Relaxed structures: Yb2Si2O7

The amount of N in Yb2Si2O7 was varied, by putting it in place of one O atom (site 1 of 3) in cells of 33, 22 and 11 atoms. In each cell the atoms and the lattice relaxed.

Yb2Si2O7 (C2/m), relaxed in r2SCAN:
{"group": "C2/m", "cell": {"a": 6.788, "b": 8.877, "c": 4.752, "beta": 102.05}, "sites": [["O", "2c", 0, 0, 0.5], ["O", "4i", 0.1169, 0.5, 0.284], ["O", "8j", 0.2366, 0.1506, 0.2239], ["Si", "4i", 0.2194, 0, 0.4133], ["Yb", "4g", 0, 0.3066, 0]]}

Yb2Si2O7 (C2/m), relaxed in PBEsol:
{"group": "C2/m", "cell": {"a": 6.764, "b": 8.89, "c": 4.758, "beta": 101.99}, "sites": [["O", "2c", 0, 0, 0.5], ["O", "4i", 0.1143, 0.5, 0.2848], ["O", "8j", 0.2366, 0.1515, 0.2213], ["Si", "4i", 0.2206, 0, 0.4109], ["Yb", "4g", 0, 0.3073, 0]]}

Yb2Si2O7 (C2/m), relaxed in HSE06:
{"group": "C2/m", "cell": {"a": 6.825, "b": 8.838, "c": 4.763, "beta": 101.92}, "sites": [["O", "2c", 0, 0, 0.5], ["O", "4i", 0.12, 0.5, 0.2827], ["O", "8j", 0.2362, 0.1508, 0.2247], ["Si", "4i", 0.2182, 0, 0.4137], ["Yb", "4g", 0, 0.3068, 0]]}

N substituting for O (site 1 of 3) in Yb2Si2O7 (C2/m), 4.76% N, relaxed in r2SCAN:
{"group": "C2/m", "cell": {"a": 12.868, "b": 8.881, "c": 7.419, "beta": 94.61}, "sites": [["N", "2a", 0, 0, 0], ["O", "4i", 0.0548, 0, 0.6758], ["O", "4i", 0.1104, 0.5, 0.9943], ["O", "4i", 0.1687, 0.5, 0.6686], ["O", "4i", 0.2223, 0.5, 0.3387], ["O", "8j", 0.0027, 0.3497, 0.2685], ["O", "8j", 0.1614, 0.1502, 0.401], ["O", "8j", 0.1748, 0.1508, 0.9333], ["Si", "4i", 0.0659, 0.5, 0.7833], ["Si", "4i", 0.1071, 0, 0.8835], ["Si", "4i", 0.231, 0, 0.4514], ["Yb", "4h", 0, 0.1941, 0.5], ["Yb", "8j", 0.164, 0.3058, 0.1659]]}

N substituting for O (site 1 of 3) in Yb2Si2O7 (C2/m), 4.76% N, relaxed in PBEsol:
{"group": "C2/m", "cell": {"a": 12.839, "b": 8.885, "c": 7.413, "beta": 94.35}, "sites": [["N", "2a", 0, 0, 0], ["O", "4i", 0.0558, 0, 0.673], ["O", "4i", 0.1094, 0.5, 0.9955], ["O", "4i", 0.1678, 0.5, 0.6672], ["O", "4i", 0.2238, 0.5, 0.3367], ["O", "8j", 0.004, 0.3487, 0.2689], ["O", "8j", 0.1608, 0.1511, 0.4001], ["O", "8j", 0.1751, 0.1522, 0.9333], ["Si", "4i", 0.0645, 0.5, 0.7835], ["Si", "4i", 0.1077, 0, 0.8821], ["Si", "4i", 0.2301, 0, 0.4517], ["Yb", "4h", 0, 0.1936, 0.5], ["Yb", "8j", 0.1642, 0.3064, 0.1661]]}

N substituting for O (site 1 of 3) in Yb2Si2O7 (C2/m), 7.14% N, relaxed in r2SCAN:
{"group": "C2/m", "cell": {"a": 10.475, "b": 8.849, "c": 6.832, "beta": 117.12}, "sites": [["N", "2a", 0, 0, 0], ["O", "2d", 0, 0.5, 0.5], ["O", "4i", 0.1062, 0.5, 0.2239], ["O", "4i", 0.1091, 0, 0.7292], ["O", "8j", 0.1381, 0.349, 0.8731], ["O", "8j", 0.1401, 0.1509, 0.3859], ["Si", "4i", 0.0441, 0.5, 0.7611], ["Si", "4i", 0.0469, 0, 0.2716], ["Yb", "8j", 0.245, 0.3053, 0.2445]]}

N substituting for O (site 1 of 3) in Yb2Si2O7 (C2/m), 7.14% N, relaxed in PBEsol:
{"group": "C2/m", "cell": {"a": 10.468, "b": 8.867, "c": 6.795, "beta": 116.86}, "sites": [["N", "2a", 0, 0, 0], ["O", "2d", 0, 0.5, 0.5], ["O", "4i", 0.1058, 0.5, 0.2204], ["O", "4i", 0.1098, 0, 0.7253], ["O", "8j", 0.1395, 0.3484, 0.8746], ["O", "8j", 0.1401, 0.1517, 0.3856], ["Si", "4i", 0.0452, 0.5, 0.7637], ["Si", "4i", 0.0463, 0, 0.2728], ["Yb", "8j", 0.245, 0.3055, 0.2453]]}

N substituting for O (site 1 of 3) in Yb2Si2O7 (C2/m), 7.14% N, relaxed in HSE06 (doubtful: this method may have relaxed the cell to another structure than the given one):
{"group": "C2/m", "cell": {"a": 10.318, "b": 9.174, "c": 6.7, "beta": 113.83}, "sites": [["N", "2a", 0, 0, 0], ["O", "2d", 0, 0.5, 0.5], ["O", "4i", 0.1033, 0, 0.7727], ["O", "4i", 0.1053, 0.5, 0.2158], ["O", "8j", 0.1386, 0.3534, 0.8684], ["O", "8j", 0.1474, 0.1459, 0.3918], ["Si", "4i", 0.046, 0.5, 0.7623], ["Si", "4i", 0.0652, 0, 0.281], ["Yb", "8j", 0.2439, 0.3097, 0.2388]]}

N substituting for O (site 1 of 3) in Yb2Si2O7 (C2/m), 14.3% N, relaxed in r2SCAN:
{"group": "C2/m", "cell": {"a": 6.873, "b": 8.81, "c": 4.794, "beta": 102.71}, "sites": [["N", "2c", 0, 0, 0.5], ["O", "4i", 0.1181, 0.5, 0.285], ["O", "8j", 0.2441, 0.1516, 0.2212], ["Si", "4i", 0.2229, 0, 0.4073], ["Yb", "4g", 0, 0.3038, 0]]}

N substituting for O (site 1 of 3) in Yb2Si2O7 (C2/m), 14.3% N, relaxed in PBEsol:
{"group": "C2/m", "cell": {"a": 6.832, "b": 8.842, "c": 4.801, "beta": 102.88}, "sites": [["N", "2c", 0, 0, 0.5], ["O", "4i", 0.1144, 0.5, 0.2841], ["O", "8j", 0.2435, 0.152, 0.2198], ["Si", "4i", 0.2243, 0, 0.4067], ["Yb", "4g", 0, 0.3039, 0]]}
